Relaxed structures: WO3

The crystal structure of WO3 was changed from P21/c to P4/nmm, P6/mmm, Pm-3m or P4/ncc. The composition was held, and the atoms and the lattice relaxed within each structure's symmetry.

WO3 (Pm-3m), relaxed in PBEsol (VASP):
{"group": "Pm-3m", "cell": {"a": 3.808}, "sites": [["O", "3d", 0, 0, 0.5], ["W", "1a", 0, 0, 0]]}
